Relaxed structures: Nb4Mo5

In Nb4Mo5, a fraction x of the Nb atoms was replaced by Ti. Every composition used one cell of 9 atoms with 4 of these sites, and the atoms and the lattice relaxed.

Nb4Mo5 (I4/mmm), relaxed in r2SCAN (VASP):
{"group": "I4/mmm", "cell": {"a": 9.649, "c": 3.21}, "sites": [["Mo", "2a", 0, 0, 0], ["Mo", "8h", 0.1659, 0.1659, 0.5], ["Nb", "8i", 0, 0.3267, 0]]}

Nb4Mo5 (I4/mmm), relaxed in PBEsol (Quantum ESPRESSO):
{"group": "I4/mmm", "cell": {"a": 9.565, "c": 3.182}, "sites": [["Mo", "2a", 0, 0, 0], ["Mo", "8h", 0.1659, 0.1659, 0.5], ["Nb", "8i", 0, 0.3272, 0]]}

TiNb3Mo5 (Imm2), relaxed in PBEsol (Quantum ESPRESSO):
{"group": "Imm2", "cell": {"a": 3.164, "b": 9.536, "c": 9.529}, "sites": [["Mo", "2a", 0, 0, 0.0026], ["Mo", "4d", 0, 0.3328, 0.3338], ["Mo", "4d", 0, 0.3344, 0.6661], ["Nb", "2a", 0, 0, 0.6732], ["Nb", "4d", 0, 0.3267, 0.9997], ["Ti", "2a", 0, 0, 0.3251]]}

Ti2Nb2Mo5 (Immm), relaxed in PBEsol (Quantum ESPRESSO):
{"group": "Immm", "cell": {"a": 3.153, "b": 9.477, "c": 9.504}, "sites": [["Mo", "2a", 0, 0, 0], ["Mo", "8l", 0, 0.3325, 0.3341], ["Nb", "4g", 0, 0.3273, 0], ["Ti", "4i", 0, 0, 0.3225]]}

Ti3NbMo5 (Imm2), relaxed in PBEsol (Quantum ESPRESSO):
{"group": "Imm2", "cell": {"a": 3.14, "b": 9.506, "c": 9.442}, "sites": [["Mo", "2a", 0, 0, 0.0026], ["Mo", "4d", 0, 0.3336, 0.3321], ["Mo", "4d", 0, 0.3341, 0.6678], ["Nb", "2a", 0, 0, 0.672], ["Ti", "2a", 0, 0, 0.3235], ["Ti", "4d", 0, 0.3201, 0.001]]}

Ti4Mo5 (I4/mmm), relaxed in PBEsol (Quantum ESPRESSO):
{"group": "I4/mmm", "cell": {"a": 9.467, "c": 3.121}, "sites": [["Mo", "2a", 0, 0, 0], ["Mo", "8h", 0.1673, 0.1673, 0.5], ["Ti", "8i", 0, 0.3206, 0]]}
